Relaxed structures: Al4SeS3

One point defect at a time was put into Al4SeS3: S vacancy (site 2 of 3); Al vacancy (site 3 of 4). The perfect cell has 32 atoms. Its lattice was held, and the atoms relaxed.

A neutral S vacancy (site 2 of 3) in Al4SeS3 (P3m1), 32-atom cell, relaxed in PBE+D3(BJ) (VASP):
{"group": "P3m1", "cell": {"a": 7.177, "c": 15.889}, "sites": [["Al", "1a", 0, 0, 0.1602], ["Al", "1a", 0, 0, 0.3205], ["Al", "1c", "2/3", "1/3", 0.6728], ["Al", "1c", "2/3", "1/3", 0.8347], ["Al", "3d", 0.1668, 0.3335, 0.836], ["Al", "3d", 0.1668, 0.3337, 0.6737], ["Al", "3d", 0.506, 0.0119, 0.323], ["Al", "3d", 0.5165, 0.033, 0.1599], ["S", "1a", 0, 0, 0.6077], ["S", "1a", 0, 0, 0.9015], ["S", "3d", 0.0007, 0.5003, 0.6072], ["S", "3d", 0.1685, 0.3371, 0.0992], ["S", "3d", 0.5007, 0.0014, 0.902], ["Se", "1c", "2/3", "1/3", 0.4087], ["Se", "3d", 0.1673, 0.3346, 0.3977]]}

A neutral Al vacancy (site 3 of 4) in Al4SeS3 (P3m1), 32-atom cell, spin-polarized, relaxed in PBE+D3(BJ) (VASP):
{"group": "P3m1", "cell": {"a": 7.177, "c": 15.889}, "sites": [["Al", "1a", 0, 0, 0.1662], ["Al", "1a", 0, 0, 0.3287], ["Al", "1c", "2/3", "1/3", 0.7545], ["Al", "3d", 0.1587, 0.3173, 0.674], ["Al", "3d", 0.1588, 0.3175, 0.8356], ["Al", "3d", 0.5013, 0.0026, 0.1664], ["Al", "3d", 0.5016, 0.0033, 0.3286], ["S", "1a", 0, 0, 0.5974], ["S", "1a", 0, 0, 0.912], ["S", "1c", "2/3", "1/3", 0.0982], ["S", "3d", 0.1673, 0.3345, 0.1005], ["S", "3d", 0.5164, 0.0327, 0.6399], ["S", "3d", 0.5164, 0.0329, 0.8695], ["Se", "1c", "2/3", "1/3", 0.4092], ["Se", "3d", 0.1673, 0.3346, 0.4063]]}
